Relaxed structures: CdS

The amount of Mn in CdS was varied, by putting it in place of one Cd atom in cells of 36, 16 and 8 atoms. In each cell the atoms and the lattice relaxed.

Mn substituting for Cd in CdS (P63mc), 5.56% Mn, spin-polarized, relaxed in LDA (VASP):
{"group": "R3m", "cell": {"a": 12.214, "c": 19.914}, "sites": [["Cd", "3a", 0, 0, 0.611], ["Cd", "3a", 0, 0, 0.9445], ["Cd", "9b", 0.1098, 0.2196, 0.4435], ["Cd", "9b", 0.1105, 0.221, 0.1134], ["Cd", "9b", 0.1109, 0.5554, 0.4443], ["Cd", "18c", 0.0007, 0.3317, 0.2777], ["Mn", "3a", 0, 0, 0.2782], ["S", "3a", 0, 0, 0.0698], ["S", "3a", 0, 0, 0.396], ["S", "3a", 0, 0, 0.7363], ["S", "9b", 0.1049, 0.2098, 0.2394], ["S", "9b", 0.1108, 0.5554, 0.5697], ["S", "9b", 0.1108, 0.5554, 0.236], ["S", "18c", 0.0001, 0.3343, 0.7368]]}

Mn substituting for Cd in CdS (P63mc), 12.5% Mn, spin-polarized, relaxed in LDA (VASP):
16
Lattice="-4.0516 -0.0043 -6.6097 4.0516 -0.0043 -6.6097 -4.0516 -7.018 -0.0046" pbc="T T T"
S -2.026 -1.169 -10.775
S -3.959 -4.745 -10.694
Mn -2.026 -5.848 -9.919
Cd -0.006 -2.356 -9.923
S -2.026 -5.832 -7.57
S -6.077 -5.852 -7.433
S -4.035 -2.351 -7.419
S -0.017 -2.351 -7.419
Cd 2.026 -1.147 -6.663
Cd -4.038 -4.701 -6.59
Cd -0.014 -4.701 -6.59
Cd -2.026 -1.161 -6.548
S -4.144 -4.741 -4.085
S -2.026 -1.064 -4.043
Cd -2.026 -5.844 -3.313
Cd 0.006 -2.352 -3.313

Mn substituting for Cd in CdS (P63mc), 25% Mn, spin-polarized, relaxed in LDA (VASP):
8
Lattice="4.035 0 0 -2.0175 3.4944 0 0 0 13.104" pbc="T T T"
Cd 0 2.33 0.121
S 0 2.33 2.622
Mn 2.018 1.165 3.24
S 2.018 1.165 5.577
Cd 0 2.33 6.474
S 0 2.33 8.969
Cd 2.018 1.165 9.847
S 2.018 1.165 12.342
